Relaxed structures: Al2BP2As

In Al2BP2As, one As atom in 8 (next to 4 Al) was replaced by Si or Sb. All runs used one cell of 48 atoms, in which the atoms and the lattice relaxed.

Si substituting for As (next to 4 Al) in Al2BP2As (P3m1), 1 in 8, spin-polarized, relaxed in r2SCAN (our DFT code):
{"group": "P3m1", "cell": {"a": 7.384, "c": 18.629}, "sites": [["Al", "1a", 0, 0, 0.0007], ["Al", "1a", 0, 0, 0.5031], ["Al", "1b", "1/3", "2/3", 0.6756], ["Al", "1c", "2/3", "1/3", 0.316], ["Al", "3d", 0.1639, 0.3278, 0.3141], ["Al", "3d", 0.3346, 0.1673, 0.6765], ["Al", "3d", 0.5, 0.0001, 0.0005], ["Al", "3d", 0.5005, 0.001, 0.502], ["As", "1c", "2/3", "1/3", 0.7304], ["As", "3d", 0.0013, 0.5007, 0.3706], ["As", "3d", 0.1668, 0.3335, 0.7293], ["B", "1b", "1/3", "2/3", 0.1539], ["B", "1c", "2/3", "1/3", 0.8413], ["B", "3d", 0.1668, 0.3336, 0.8408], ["B", "3d", 0.3336, 0.1668, 0.1546], ["P", "1a", 0, 0, 0.8732], ["P", "1b", "1/3", "2/3", 0.0482], ["P", "1b", "1/3", "2/3", 0.5491], ["P", "1c", "2/3", "1/3", 0.1884], ["P", "3d", 0.0001, 0.5, 0.8733], ["P", "3d", 0.1673, 0.3346, 0.1874], ["P", "3d", 0.3336, 0.1668, 0.0488], ["P", "3d", 0.3343, 0.1672, 0.5506], ["Si", "1a", 0, 0, 0.3741]]}

Si substituting for As (next to 4 Al) in Al2BP2As (P3m1), 1 in 8, spin-polarized, relaxed in PBEsol (GPAW):
{"group": "P3m1", "cell": {"a": 7.347, "c": 18.677}, "sites": [["Al", "1a", 0, 0, 0.0002], ["Al", "1a", 0, 0, 0.5031], ["Al", "1b", "1/3", "2/3", 0.6755], ["Al", "1c", "2/3", "1/3", 0.3148], ["Al", "3d", 0.1628, 0.3256, 0.3127], ["Al", "3d", 0.3348, 0.1674, 0.6765], ["Al", "3d", 0.5, 0, 0.0001], ["Al", "3d", 0.5005, 0.001, 0.5015], ["As", "1c", "2/3", "1/3", 0.732], ["As", "3d", 0.0024, 0.5012, 0.3704], ["As", "3d", 0.1668, 0.3336, 0.7307], ["B", "1b", "1/3", "2/3", 0.154], ["B", "1c", "2/3", "1/3", 0.8425], ["B", "3d", 0.1668, 0.3336, 0.8418], ["B", "3d", 0.3335, 0.1668, 0.1546], ["P", "1a", 0, 0, 0.873], ["P", "1b", "1/3", "2/3", 0.0489], ["P", "1b", "1/3", "2/3", 0.5494], ["P", "1c", "2/3", "1/3", 0.1873], ["P", "3d", 0.0002, 0.5001, 0.8732], ["P", "3d", 0.1672, 0.3344, 0.1863], ["P", "3d", 0.3336, 0.1668, 0.0493], ["P", "3d", 0.3346, 0.1673, 0.5511], ["Si", "1a", 0, 0, 0.3746]]}

Sb substituting for As (next to 4 Al) in Al2BP2As (P3m1), 1 in 8, relaxed in r2SCAN (our DFT code):
{"group": "P3m1", "cell": {"a": 7.446, "c": 18.598}, "sites": [["Al", "1a", 0, 0, 0.0011], ["Al", "1a", 0, 0, 0.511], ["Al", "1b", "1/3", "2/3", 0.6759], ["Al", "1c", "2/3", "1/3", 0.3162], ["Al", "3d", 0.0008, 0.5004, 0.5013], ["Al", "3d", 0.1736, 0.3471, 0.3137], ["Al", "3d", 0.3358, 0.1679, 0.6773], ["Al", "3d", 0.5002, 0.0004, 0.0007], ["As", "1c", "2/3", "1/3", 0.7308], ["As", "3d", 0.1668, 0.3335, 0.7289], ["As", "3d", 0.5005, 0.001, 0.37], ["B", "1b", "1/3", "2/3", 0.1525], ["B", "1c", "2/3", "1/3", 0.8416], ["B", "3d", 0.1668, 0.3336, 0.8407], ["B", "3d", 0.3349, 0.1674, 0.1545], ["P", "1a", 0, 0, 0.8733], ["P", "1b", "1/3", "2/3", 0.0469], ["P", "1b", "1/3", "2/3", 0.5488], ["P", "1c", "2/3", "1/3", 0.1883], ["P", "3d", 0.1683, 0.3365, 0.1869], ["P", "3d", 0.3336, 0.1668, 0.0484], ["P", "3d", 0.3387, 0.1693, 0.5511], ["P", "3d", 0.5, 0.0001, 0.8734], ["Sb", "1a", 0, 0, 0.373]]}

Sb substituting for As (next to 4 Al) in Al2BP2As (P3m1), 1 in 8, relaxed in PBEsol (GPAW):
{"group": "P3m1", "cell": {"a": 7.409, "c": 18.642}, "sites": [["Al", "1a", 0, 0, 0.0004], ["Al", "1a", 0, 0, 0.512], ["Al", "1b", "1/3", "2/3", 0.676], ["Al", "1c", "2/3", "1/3", 0.3142], ["Al", "3d", 0.0008, 0.5004, 0.5009], ["Al", "3d", 0.173, 0.3459, 0.312], ["Al", "3d", 0.3363, 0.1681, 0.6776], ["Al", "3d", 0.5001, 0.0003, 0.0002], ["As", "1c", "2/3", "1/3", 0.7327], ["As", "3d", 0.1668, 0.3335, 0.7303], ["As", "3d", 0.5006, 0.0013, 0.3697], ["B", "1b", "1/3", "2/3", 0.1527], ["B", "1c", "2/3", "1/3", 0.8433], ["B", "3d", 0.1668, 0.3336, 0.8418], ["B", "3d", 0.3343, 0.1672, 0.1543], ["P", "1a", 0, 0, 0.8729], ["P", "1b", "1/3", "2/3", 0.0476], ["P", "1b", "1/3", "2/3", 0.5492], ["P", "1c", "2/3", "1/3", 0.1868], ["P", "3d", 0.0001, 0.5, 0.8732], ["P", "3d", 0.1678, 0.3356, 0.1855], ["P", "3d", 0.3336, 0.1668, 0.0487], ["P", "3d", 0.3398, 0.1699, 0.5517], ["Sb", "1a", 0, 0, 0.3744]]}

Sb substituting for As (next to 4 Al) in Al2BP2As (P3m1), 1 in 8, relaxed in HSE06 (our DFT code):
{"group": "P3m1", "cell": {"a": 7.418, "c": 18.619}, "sites": [["Al", "1a", 0, 0, 0.0009], ["Al", "1a", 0, 0, 0.5109], ["Al", "1b", "1/3", "2/3", 0.676], ["Al", "1c", "2/3", "1/3", 0.3155], ["Al", "3d", 0.0009, 0.5004, 0.5011], ["Al", "3d", 0.1734, 0.3468, 0.313], ["Al", "3d", 0.3358, 0.1679, 0.6774], ["Al", "3d", 0.5002, 0.0004, 0.0005], ["As", "1c", "2/3", "1/3", 0.7315], ["As", "3d", 0.1668, 0.3335, 0.7296], ["As", "3d", 0.5005, 0.001, 0.3699], ["B", "1b", "1/3", "2/3", 0.1526], ["B", "1c", "2/3", "1/3", 0.8421], ["B", "3d", 0.1667, 0.3335, 0.8411], ["B", "3d", 0.3347, 0.1673, 0.1545], ["P", "1a", 0, 0, 0.8732], ["P", "1b", "1/3", "2/3", 0.0472], ["P", "1b", "1/3", "2/3", 0.5491], ["P", "1c", "2/3", "1/3", 0.1877], ["P", "3d", 0.1681, 0.3362, 0.1863], ["P", "3d", 0.3336, 0.1668, 0.0486], ["P", "3d", 0.3389, 0.1694, 0.5513], ["P", "3d", 0.5, 0, 0.8733], ["Sb", "1a", 0, 0, 0.3731]]}
